Monoclinic Y2AlSnSi2 from first principles

The starting structure is that of YAlGe (Cmcm), with half of the Al replaced by Sn and Ge replaced by Si in one ordered arrangement.

How was it computed?
PBEsol: plane-wave DFT (VASP), gave the structure
PET-OMat-S: machine-learned potential, relaxed for itself

Computing times, on virtual CPUs of a shared server
Method | k-points | One run
PBEsol (VASP) | 9×9×6 | 3.5 min on 2 CPUs
PET-OMat-S | n/a | under 1 s on 1 CPU
One run is the wall time to compute the 6-atom cell from scratch, at fixed geometry with those k-points, plus any analysis of its bands, orbitals and charges, which differs between methods.

The density of states is a broadened average over interpolated bands, and can be 20% or more from the value at the Fermi level itself.

Where are the atoms?
data_Y2AlSnSi2
_symmetry_space_group_name_H-M 'C2/m'
_symmetry_Int_Tables_number 12
_cell_length_a 10.074
_cell_length_b 4.151
_cell_length_c 5.894
_cell_angle_alpha 90
_cell_angle_beta 92.19
_cell_angle_gamma 90
loop_
_atom_site_label
_atom_site_fract_x
_atom_site_fract_y
_atom_site_fract_z
Al1 0 0 0
Si1 0.604 0 0.2267
Y1 0.3044 0 0.2505
Sn1 0 0 0.5

What does the calculation predict?
Property | PBEsol | PET-OMat-S
Formation energy (eV/atom) | −0.602 | −0.533
Volume per atom (Å³) | 20.53 | 21.26
Bulk modulus (GPa) | n/a | 75
Density of states at E_F (states/eV per atom) | 0.38 | n/a
Highest phonon at Γ (cm⁻¹) | n/a | 301

It has no band gap in PBEsol.

What is known of its stability?
At 0 K, local-orbital revPBE in the program SIESTA finds no imaginary vibration at the zone centre.